Tetragonal Mn2Co4AlGe from first principles

Mn2Co4AlGe was built from MnCo2Ge (Fm-3m) by making a 1 + 1 superlattice of Ge and Al (001) planes.

We optimised the atoms and lattice with plane-wave PBEsol in VASP, keeping the symmetry. We then ran MGGAC (VASP) on the result. For comparison we relaxed it with the machine-learned potential PET-OMat-S.

Computing times, on virtual CPUs of a shared Intel Xeon server
Method | k-points | One run
PBEsol (VASP) | 9×9×6 | not given
MGGAC (VASP) | 9×9×6 | not given
r2SCAN (GPAW) | 9×9×6 | 5.8 min on 8 CPUs
PET-OMat-S | n/a | under 1 s on 1 CPU
PBEsol+DMFT (w2dynamics) | 10×10×6 | not given
One run is the wall time to compute the 8-atom cell from scratch, at fixed geometry with those k-points, plus any analysis of its bands, orbitals and charges, which differs between methods. DMFT's k-points and times are for primitive cells, which can have fewer atoms, and one run covers its bands and all the iterations of its loop.

The formation energy's elemental references include antiferromagnetic fcc Mn. The anisotropy is the energy with the spins across an axis, as a mean over such directions, less that with them along it. Here that axis is the crystal's main axis of symmetry. It is the spin-orbit part alone, with no dipolar or shape energy, for a perfectly ordered crystal at 0 K, from the magnetic force theorem on a finer k-mesh than the one listed (in the first method, 16×16×12). In tests on 17 metals, PBEsol gave the measured sign for 16, but came within a factor of two for only 10. MGGAC is a meta-GGA whose exchange comes from a model hole and depends on the kinetic energy density alone. The spins were started parallel, and another order may lie lower.

Tetragonal, P4/mmm (No. 123), with a = 3.986 Å, c = 5.640 Å
Mn 1a (0, 0, 0), 1d (1/2, 1/2, 1/2)
Co 4i (0, 1/2, 0.252)
Al 1c (1/2, 1/2, 0)
Ge 1b (0, 0, 1/2)

At 0 K, PET-OMat-S finds no imaginary vibration in a supercell of 64 atoms.

Formation energy (eV/atom): PBEsol gives −0.330, PET-OMat-S gives −0.334
Spin moment per atom (μB): PBEsol gives 1.13, MGGAC gives 1.14
Volume per atom (Å³): PBEsol gives 11.20, PET-OMat-S gives 11.64
Magnetocrystalline anisotropy (positive for an easy axis), in meV/atom: PBEsol gives 0.002

It has no band gap in PBEsol, and the states at the Fermi level are mainly Co d and Mn d. Dynamical mean-field theory (PBEsol+DMFT in w2dynamics; U = 7.3 eV and J = 0.88 eV on Co d; U = 6 eV and J = 0.76 eV on Mn d) describes the paramagnet at 600 K. Such results depend on U and J. The paramagnet is a bad metal, in which d electrons of Mn scatter too strongly to form quasiparticles, so it has no mass enhancement. It has unscreened d moments of up to 3.3 μB.